Relaxed structures: Hf5Sn4

One point defect at a time was put into Hf5Sn4: Sn vacancy (8-fold site); Sn-on-Hf antisite (14-fold site); Hf vacancy (7-fold site). The perfect cell has 36 atoms. Its lattice was held, and the atoms relaxed.

A neutral Sn vacancy (8-fold site) in Hf5Sn4 (P63/mcm), 36-atom cell, relaxed in r2SCAN:
{"group": "P-31m", "cell": {"a": 8.725, "c": 11.782}, "sites": [["Hf", "2c", "1/3", "2/3", 0], ["Hf", "2d", "1/3", "2/3", 0.5], ["Hf", "4h", "1/3", "2/3", 0.2489], ["Hf", "6k", 0, 0.2733, 0.1176], ["Hf", "6k", 0, 0.2802, 0.624], ["Sn", "1b", 0, 0, 0.5], ["Sn", "2e", 0, 0, 0.2434], ["Sn", "6k", 0, 0.387, 0.3728], ["Sn", "6k", 0, 0.387, 0.874]]}

A neutral Sn vacancy (8-fold site) in Hf5Sn4 (P63/mcm), 36-atom cell, relaxed in PBEsol:
{"group": "P-31m", "cell": {"a": 8.655, "c": 11.691}, "sites": [["Hf", "2c", "1/3", "2/3", 0], ["Hf", "2d", "1/3", "2/3", 0.5], ["Hf", "4h", "1/3", "2/3", 0.2492], ["Hf", "6k", 0, 0.2728, 0.1162], ["Hf", "6k", 0, 0.2815, 0.6239], ["Sn", "1b", 0, 0, 0.5], ["Sn", "2e", 0, 0, 0.2438], ["Sn", "6k", 0, 0.3852, 0.3723], ["Sn", "6k", 0, 0.3869, 0.8734]]}

A neutral Sn-on-Hf antisite (14-fold site) in Hf5Sn4 (P63/mcm), 36-atom cell, relaxed in r2SCAN:
{"group": "P312", "cell": {"a": 8.725, "c": 11.782}, "sites": [["Hf", "1d", "1/3", "2/3", 0.5], ["Hf", "1e", "2/3", "1/3", 0], ["Hf", "1f", "2/3", "1/3", 0.5], ["Hf", "2h", "1/3", "2/3", 0.2425], ["Hf", "2i", "2/3", "1/3", 0.2551], ["Hf", "6l", 0.0095, 0.2876, 0.1234], ["Hf", "6l", 0.2815, 0.0011, 0.6252], ["Sn", "1a", 0, 0, 0], ["Sn", "1b", 0, 0, 0.5], ["Sn", "1c", "1/3", "2/3", 0], ["Sn", "2g", 0, 0, 0.2485], ["Sn", "6l", 0.0028, 0.3889, 0.3764], ["Sn", "6l", 0.3918, 0.0165, 0.8692]]}

A neutral Sn-on-Hf antisite (14-fold site) in Hf5Sn4 (P63/mcm), 36-atom cell, relaxed in PBEsol:
{"group": "P312", "cell": {"a": 8.655, "c": 11.691}, "sites": [["Hf", "1d", "1/3", "2/3", 0.5], ["Hf", "1e", "2/3", "1/3", 0], ["Hf", "1f", "2/3", "1/3", 0.5], ["Hf", "2h", "1/3", "2/3", 0.2434], ["Hf", "2i", "2/3", "1/3", 0.255], ["Hf", "6l", 0.0094, 0.2888, 0.1233], ["Hf", "6l", 0.2827, 0.001, 0.6251], ["Sn", "1a", 0, 0, 0], ["Sn", "1b", 0, 0, 0.5], ["Sn", "1c", "1/3", "2/3", 0], ["Sn", "2g", 0, 0, 0.2485], ["Sn", "6l", 0.0027, 0.3872, 0.3763], ["Sn", "6l", 0.3901, 0.0163, 0.8694]]}

A neutral Hf vacancy (7-fold site) in Hf5Sn4 (P63/mcm), 36-atom cell, relaxed in r2SCAN:
{"group": "Amm2", "cell": {"a": 11.782, "b": 15.112, "c": 8.725}, "sites": [["Hf", "2b", 0.5, 0, 0.7234], ["Hf", "4c", 0.2423, 0, 0.2804], ["Hf", "4d", 0, 0.1339, 0.1428], ["Hf", "4e", 0.5, 0.1409, 0.143], ["Hf", "8f", 0.125, 0.1706, 0.4969], ["Hf", "8f", 0.2552, 0.1416, 0.8618], ["Hf", "8f", 0.374, 0.1671, 0.5015], ["Sn", "2a", 0, 0, 0.4083], ["Sn", "2b", 0.5, 0, 0.3913], ["Sn", "4c", 0.1209, 0, 0.973], ["Sn", "4c", 0.2493, 0, 0.6149], ["Sn", "4c", 0.3752, 0, 0.0051], ["Sn", "4d", 0, 0.1893, 0.8027], ["Sn", "4e", 0.5, 0.1935, 0.8073], ["Sn", "8f", 0.2491, 0.1921, 0.1951]]}

A neutral Hf vacancy (7-fold site) in Hf5Sn4 (P63/mcm), 36-atom cell, relaxed in PBEsol:
{"group": "Amm2", "cell": {"a": 11.691, "b": 14.992, "c": 8.655}, "sites": [["Hf", "2a", 0, 0, 0.2779], ["Hf", "4c", 0.258, 0, 0.7186], ["Hf", "4d", 0, 0.1415, 0.8568], ["Hf", "4e", 0.5, 0.1342, 0.8551], ["Hf", "8f", 0.126, 0.1669, 0.4986], ["Hf", "8f", 0.2446, 0.1425, 0.1391], ["Hf", "8f", 0.3749, 0.171, 0.5034], ["Sn", "2a", 0, 0, 0.6109], ["Sn", "2b", 0.5, 0, 0.5893], ["Sn", "4c", 0.125, 0, 0.9951], ["Sn", "4c", 0.2522, 0, 0.3835], ["Sn", "4c", 0.379, 0, 0.0275], ["Sn", "4d", 0, 0.1928, 0.192], ["Sn", "4e", 0.5, 0.1876, 0.1966], ["Sn", "8f", 0.2508, 0.1913, 0.8061]]}
